Relaxed structures: CsYHgBr6

Hydrostatic pressure was applied to CsYHgBr6. The atoms and the lattice relaxed at each pressure.

CsYHgBr6 (P312), relaxed in PBEsol (our DFT code):
{"group": "P312", "cell": {"a": 7.22, "c": 7.972}, "sites": [["Br", "6l", 0.0027, 0.3773, 0.7049], ["Cs", "1a", 0, 0, 0], ["Hg", "1f", "2/3", "1/3", 0.5], ["Y", "1d", "1/3", "2/3", 0.5]]}

CsYHgBr6 (P312), relaxed in LDA (GPAW) (doubtful: it relaxed to a cell whose proportions differ from the given one's by over 8%):
{"group": "P312", "cell": {"a": 7.23, "c": 7.185}, "sites": [["Br", "6l", 0.0026, 0.3997, 0.7318], ["Cs", "1a", 0, 0, 0], ["Hg", "1f", "2/3", "1/3", 0.5], ["Y", "1d", "1/3", "2/3", 0.5]]}

CsYHgBr6 (P312), relaxed in r2SCAN+D3(BJ) (our DFT code):
{"group": "P312", "cell": {"a": 7.253, "c": 7.949}, "sites": [["Br", "6l", 0.0026, 0.3755, 0.7066], ["Cs", "1a", 0, 0, 0], ["Hg", "1f", "2/3", "1/3", 0.5], ["Y", "1d", "1/3", "2/3", 0.5]]}

CsYHgBr6 (P312), at 1 GPa, relaxed in r2SCAN (our DFT code):
{"group": "P312", "cell": {"a": 7.328, "c": 7.306}, "sites": [["Br", "6l", 0.0023, 0.3956, 0.7291], ["Cs", "1a", 0, 0, 0], ["Hg", "1f", "2/3", "1/3", 0.5], ["Y", "1d", "1/3", "2/3", 0.5]]}

CsYHgBr6 (P312), at 1 GPa, relaxed in PBEsol (our DFT code):
{"group": "P312", "cell": {"a": 7.258, "c": 7.14}, "sites": [["Br", "6l", 0.0023, 0.4008, 0.7349], ["Cs", "1a", 0, 0, 0], ["Hg", "1f", "2/3", "1/3", 0.5], ["Y", "1d", "1/3", "2/3", 0.5]]}

CsYHgBr6 (P312), at 1 GPa, relaxed in LDA (GPAW):
{"group": "P312", "cell": {"a": 7.187, "c": 6.841}, "sites": [["Br", "6l", 0.0023, 0.4071, 0.7458], ["Cs", "1a", 0, 0, 0], ["Hg", "1f", "2/3", "1/3", 0.5], ["Y", "1d", "1/3", "2/3", 0.5]]}

CsYHgBr6 (P312), at 2 GPa, relaxed in r2SCAN (our DFT code):
{"group": "P312", "cell": {"a": 7.291, "c": 6.986}, "sites": [["Br", "6l", 0.0019, 0.4019, 0.7411], ["Cs", "1a", 0, 0, 0], ["Hg", "1f", "2/3", "1/3", 0.5], ["Y", "1d", "1/3", "2/3", 0.5]]}

CsYHgBr6 (P312), at 2 GPa, relaxed in PBEsol (our DFT code):
{"group": "P312", "cell": {"a": 7.207, "c": 6.871}, "sites": [["Br", "6l", 0.0019, 0.4054, 0.7455], ["Cs", "1a", 0, 0, 0], ["Hg", "1f", "2/3", "1/3", 0.5], ["Y", "1d", "1/3", "2/3", 0.5]]}

CsYHgBr6 (P312), at 2 GPa, relaxed in LDA (GPAW):
{"group": "P312", "cell": {"a": 7.127, "c": 6.705}, "sites": [["Br", "6l", 0.002, 0.4079, 0.7513], ["Cs", "1a", 0, 0, 0], ["Hg", "1f", "2/3", "1/3", 0.5], ["Y", "1d", "1/3", "2/3", 0.5]]}

CsYHgBr6 (P312), at 3 GPa, relaxed in r2SCAN (our DFT code):
{"group": "P312", "cell": {"a": 7.236, "c": 6.833}, "sites": [["Br", "6l", 0.0016, 0.403, 0.7468], ["Cs", "1a", 0, 0, 0], ["Hg", "1f", "2/3", "1/3", 0.5], ["Y", "1d", "1/3", "2/3", 0.5]]}

CsYHgBr6 (P312), at 3 GPa, relaxed in PBEsol (our DFT code):
{"group": "P312", "cell": {"a": 7.148, "c": 6.735}, "sites": [["Br", "6l", 0.0016, 0.4061, 0.7509], ["Cs", "1a", 0, 0, 0], ["Hg", "1f", "2/3", "1/3", 0.5], ["Y", "1d", "1/3", "2/3", 0.5]]}

CsYHgBr6 (P312), at 3 GPa, relaxed in LDA (GPAW):
{"group": "P312", "cell": {"a": 7.07, "c": 6.614}, "sites": [["Br", "6l", 0.0018, 0.4079, 0.755], ["Cs", "1a", 0, 0, 0], ["Hg", "1f", "2/3", "1/3", 0.5], ["Y", "1d", "1/3", "2/3", 0.5]]}

CsYHgBr6 (P312), at 3 GPa, relaxed in r2SCAN+D3(BJ) (our DFT code):
{"group": "P312", "cell": {"a": 7.206, "c": 6.77}, "sites": [["Br", "6l", 0.0014, 0.4029, 0.749], ["Cs", "1a", 0, 0, 0], ["Hg", "1f", "2/3", "1/3", 0.5], ["Y", "1d", "1/3", "2/3", 0.5]]}
